Relaxed structures: KTaO3

In KTaO3, one O atom in 24 was replaced by H or P. All runs used one cell of 40 atoms, in which the atoms and the lattice relaxed.

KTaO3 (Pm-3m), relaxed in HISS:
{"group": "Pm-3m", "cell": {"a": 3.969}, "sites": [["K", "1a", 0, 0, 0], ["O", "3c", 0, 0.5, 0.5], ["Ta", "1b", 0.5, 0.5, 0.5]]}

H substituting for O in KTaO3 (Pm-3m), 1 in 24, relaxed in r2SCAN:
{"group": "P4/mmm", "cell": {"a": 7.976, "c": 8.001}, "sites": [["H", "1a", 0, 0, 0], ["K", "4j", 0.2528, 0.2528, 0], ["K", "4k", 0.2533, 0.2533, 0.5], ["O", "1b", 0, 0, 0.5], ["O", "1c", 0.5, 0.5, 0], ["O", "1d", 0.5, 0.5, 0.5], ["O", "2e", 0, 0.5, 0.5], ["O", "2f", 0, 0.5, 0], ["O", "8s", 0, 0.2467, 0.2446], ["O", "8t", 0.2494, 0.5, 0.2501], ["Ta", "2g", 0, 0, 0.2587], ["Ta", "2h", 0.5, 0.5, 0.2499], ["Ta", "4i", 0, 0.5, 0.2488]]}

H substituting for O in KTaO3 (Pm-3m), 1 in 24, relaxed in PBEsol:
{"group": "P4/mmm", "cell": {"a": 7.964, "c": 7.989}, "sites": [["H", "1a", 0, 0, 0], ["K", "4j", 0.2529, 0.2529, 0], ["K", "4k", 0.2536, 0.2536, 0.5], ["O", "1b", 0, 0, 0.5], ["O", "1c", 0.5, 0.5, 0], ["O", "1d", 0.5, 0.5, 0.5], ["O", "2e", 0, 0.5, 0.5], ["O", "2f", 0, 0.5, 0], ["O", "8s", 0, 0.2468, 0.2442], ["O", "8t", 0.2494, 0.5, 0.2502], ["Ta", "2g", 0, 0, 0.2584], ["Ta", "2h", 0.5, 0.5, 0.2499], ["Ta", "4i", 0, 0.5, 0.2488]]}

P substituting for O in KTaO3 (Pm-3m), 1 in 24, spin-polarized, relaxed in r2SCAN:
40
Lattice="8.7592 -0.0003 -0.0003 -0.0003 7.9068 -0.0043 -0.0003 -0.0043 7.9068" pbc="T T T"
O 2.146 5.934 0.002
Ta 2.399 1.979 1.982
O 4.333 1.976 1.979
Ta 6.331 1.978 1.981
P 8.716 1.977 1.98
O 2.285 3.966 1.97
O 6.353 3.976 1.968
Ta 2.448 5.933 1.979
O 4.267 5.932 1.979
Ta 6.694 5.932 1.98
O 8.53 5.931 1.979
O 2.284 7.897 1.989
O 6.354 7.888 1.991
O 2.285 1.967 3.969
O 6.353 1.965 3.979
K 4.471 3.987 3.991
O 2.145 5.929 3.957
O 6.478 5.928 3.966
K 0.108 7.815 4.048
K 4.466 7.873 3.99
K 0.109 4.059 4.062
O 2.146 -0.001 5.937
Ta 2.448 1.976 5.936
O 4.267 1.976 5.935
Ta 6.694 1.976 5.935
O 8.53 1.976 5.935
O 2.145 3.954 5.932
O 6.478 3.963 5.932
Ta 2.4 5.929 5.932
O 4.224 5.93 5.933
Ta 6.725 5.93 5.933
O 8.567 5.929 5.932
O 6.479 7.896 5.935
K 0.108 4.045 7.818
K 0.109 7.799 7.802
O 2.284 1.985 7.9
O 6.354 1.988 7.892
K 4.466 3.986 7.876
O 6.479 5.931 7.9
K 4.471 7.872 7.875

P substituting for O in KTaO3 (Pm-3m), 1 in 24, spin-polarized, relaxed in PBEsol:
40
Lattice="8.6592 0 0 0 7.9061 -0.004 0 -0.004 7.9061" pbc="T T T"
O 2.114 5.934 0.002
Ta 2.355 1.977 1.98
O 4.287 1.982 1.985
Ta 6.256 1.975 1.979
P 8.616 1.981 1.984
O 2.253 3.966 1.973
O 6.298 3.976 1.971
Ta 2.396 5.93 1.979
O 4.23 5.931 1.98
Ta 6.616 5.929 1.98
O 8.467 5.931 1.979
O 2.254 7.897 1.986
O 6.296 7.887 1.987
O 2.253 1.969 3.97
O 6.298 1.968 3.979
K 4.413 3.988 3.991
O 2.113 5.93 3.957
O 6.411 5.929 3.965
K 0.096 7.816 4.045
K 4.41 7.871 3.99
K 0.097 4.051 4.054
O 2.114 -0.001 5.937
Ta 2.396 1.976 5.933
O 4.23 1.976 5.934
Ta 6.616 1.976 5.932
O 8.467 1.976 5.934
O 2.113 3.954 5.933
O 6.411 3.962 5.932
Ta 2.353 5.929 5.932
O 4.191 5.929 5.932
Ta 6.642 5.93 5.933
O 8.496 5.93 5.933
O 6.411 7.897 5.934
K 0.096 4.042 7.819
K 0.097 7.809 7.813
O 2.254 1.983 7.9
O 6.296 1.983 7.89
K 4.41 3.987 7.875
O 6.411 5.931 7.9
K 4.411 7.869 7.872

P substituting for O in KTaO3 (Pm-3m), 1 in 24, spin-polarized, relaxed in HISS:
40
Lattice="8.7604 0 0 0 7.8635 -0.0033 0 -0.0033 7.8635" pbc="T T T"
O 2.149 5.901 0.004
Ta 2.411 1.969 1.972
O 4.334 1.966 1.969
Ta 6.324 1.969 1.972
P 8.718 1.968 1.971
O 2.295 3.945 1.96
O 6.347 3.951 1.958
Ta 2.461 5.901 1.968
O 4.265 5.9 1.97
Ta 6.687 5.901 1.968
O 8.507 5.9 1.97
O 6.349 7.848 1.981
O 2.295 7.854 1.979
O 2.295 1.957 3.948
O 2.149 5.898 3.935
O 6.473 5.896 3.947
O 6.347 1.955 3.954
K 0.116 4.039 4.042
K 4.48 3.968 3.971
K 0.116 7.773 4.026
K 4.477 7.828 3.971
O 2.149 0.001 5.904
Ta 2.461 1.964 5.905
O 4.265 1.967 5.903
Ta 6.687 1.965 5.904
O 8.507 1.967 5.903
O 2.149 3.932 5.901
O 6.473 3.943 5.899
Ta 2.406 5.896 5.899
O 4.212 5.898 5.901
Ta 6.727 5.897 5.9
O 8.554 5.898 5.901
O 6.473 7.853 5.902
K 0.116 4.023 7.777
K 4.477 3.968 7.832
K 0.117 7.755 7.758
K 4.481 7.828 7.831
O 2.295 1.975 7.858
O 6.349 1.977 7.851
O 6.473 5.899 7.856

P substituting for O in KTaO3 (Pm-3m), 1 in 24, spin-polarized, relaxed in HSE06:
40
Lattice="8.9186 0.0004 0.0004 0.0003 7.8807 -0.0031 0.0003 -0.0031 7.8807" pbc="T T T"
O 2.195 5.914 0.005
Ta 2.475 1.974 1.977
O 4.404 1.97 1.973
Ta 6.451 1.973 1.976
P 8.874 1.974 1.977
O 2.339 3.953 1.966
O 6.452 3.958 1.963
Ta 2.532 5.914 1.973
O 4.335 5.913 1.974
Ta 6.806 5.913 1.973
O 8.621 5.912 1.974
O 2.337 7.872 1.982
O 6.454 7.867 1.985
O 2.195 5.911 3.943
O 2.339 1.962 3.956
O 6.452 1.96 3.961
K 4.576 3.974 3.977
O 6.575 5.91 3.956
K 0.132 7.787 4.037
K 4.572 7.849 3.977
K 0.134 4.051 4.054
O 2.195 0.002 5.917
Ta 2.532 1.97 5.917
O 4.335 1.971 5.916
Ta 6.806 1.97 5.916
O 8.621 1.971 5.915
O 2.195 3.94 5.914
O 6.575 3.953 5.913
Ta 2.474 5.91 5.914
O 4.275 5.911 5.915
Ta 6.851 5.91 5.914
O 8.674 5.912 5.915
O 6.575 7.871 5.916
K 0.132 4.034 7.791
K 0.134 7.771 7.775
O 2.337 1.979 7.875
O 6.454 1.982 7.87
K 4.572 3.974 7.852
O 6.575 5.913 7.874
K 4.577 7.848 7.852
